Relaxed structures: Si2CN4

The amount of Ni in Si2CN4 was varied, by putting it in place of one C atom in cells of 56 and 28 atoms. In each cell the atoms and the lattice relaxed.

Ni substituting for C in Si2CN4 (Aea2), 25% Ni, relaxed in HSE06:
28
Lattice="-5.514 -0.1966 -4.864 5.5054 0.332 -4.8599 -0.3372 -7.0197 -2.3327" pbc="T T T"
C -0.394 -6.862 -11.877
Si -0.761 -2.641 -9.705
N -0.532 -0.952 -9.535
C -3.03 -7.033 -9.429
N 0.546 -3.466 -8.932
N -2.242 -3.156 -8.926
Si 0.431 -3.849 -7.269
Si 3.136 -2.62 -7.267
Si -2.444 -2.832 -7.238
N 2.691 -0.997 -7.133
C 2.644 0.2 -7.149
N -5.431 -6.081 -6.994
N -2.861 -1.201 -6.959
N 0.174 -5.494 -6.946
N -3.61 -3.915 -6.518
N 1.916 -3.523 -6.463
N -0.903 -3.104 -6.481
N 4.65 -2.938 -6.497
Si -3.493 -4.302 -4.839
Si 2.127 -4.032 -4.829
Si -0.745 -3.031 -4.774
N 2.654 -5.648 -4.665
N -3.262 -5.955 -4.603
N -0.44 -1.445 -4.253
Ni 0.066 0.052 -4.262
N 0.568 -3.91 -4.074
N -2.225 -3.473 -4.044
Si 0.404 -4.224 -2.384

Ni substituting for C in Si2CN4 (Aea2), 25% Ni, relaxed in PBEsol:
28
Lattice="-5.5318 -0.1781 -4.8698 5.5222 0.3297 -4.8659 -0.3236 -7.0479 -2.3243" pbc="T T T"
C -0.381 -6.873 -11.88
Si -0.755 -2.634 -9.714
N 2.22 -5.643 -9.458
N -0.536 -0.943 -9.536
C -3.03 -7.046 -9.433
N 0.557 -3.463 -8.943
N -2.239 -3.152 -8.936
Si 0.441 -3.854 -7.275
Si 3.161 -2.629 -7.278
Si -2.445 -2.825 -7.243
C 2.645 0.202 -7.159
N 2.721 -1.003 -7.143
N -5.433 -6.081 -6.996
N -2.867 -1.195 -6.956
N 0.165 -5.492 -6.93
N -3.606 -3.922 -6.527
N 1.935 -3.533 -6.472
N -0.892 -3.086 -6.487
N 4.68 -2.951 -6.506
Si -3.499 -4.314 -4.844
Si 2.147 -4.051 -4.835
Si -0.735 -3.031 -4.772
N 2.67 -5.67 -4.671
N -0.439 -1.454 -4.216
Ni 0.051 0.066 -4.248
N 0.582 -3.925 -4.082
N -2.219 -3.492 -4.05
Si 0.418 -4.242 -2.385

Ni substituting for C in Si2CN4 (Aea2), 25% Ni, relaxed in r2SCAN:
28
Lattice="-5.5036 -0.2213 -4.8578 5.4953 0.371 -4.8538 -0.3775 -7.0122 -2.3193" pbc="T T T"
C -0.436 -6.837 -11.852
Si -0.782 -2.617 -9.691
N -0.562 -0.927 -9.516
C -3.064 -7.032 -9.394
N 0.525 -3.443 -8.921
Si 0.415 -3.838 -7.26
Si 3.106 -2.592 -7.257
Si -2.464 -2.829 -7.224
N 2.628 -0.98 -7.119
C 2.631 0.222 -7.136
N -5.438 -6.102 -6.975
N 0.153 -5.478 -6.944
N -2.893 -1.204 -6.923
N -3.615 -3.932 -6.512
N 1.9 -3.515 -6.456
N -0.916 -3.086 -6.471
N 4.625 -2.891 -6.489
Si -3.501 -4.313 -4.832
Si 2.111 -4.013 -4.82
Si -0.764 -3.019 -4.763
N -3.26 -5.961 -4.574
N 2.652 -5.625 -4.643
Ni 0.063 0.059 -4.263
N -0.465 -1.442 -4.227
N 0.55 -3.905 -4.07
N 3.242 -2.921 -4.057
N -2.24 -3.476 -4.04
Si 0.387 -4.22 -2.379
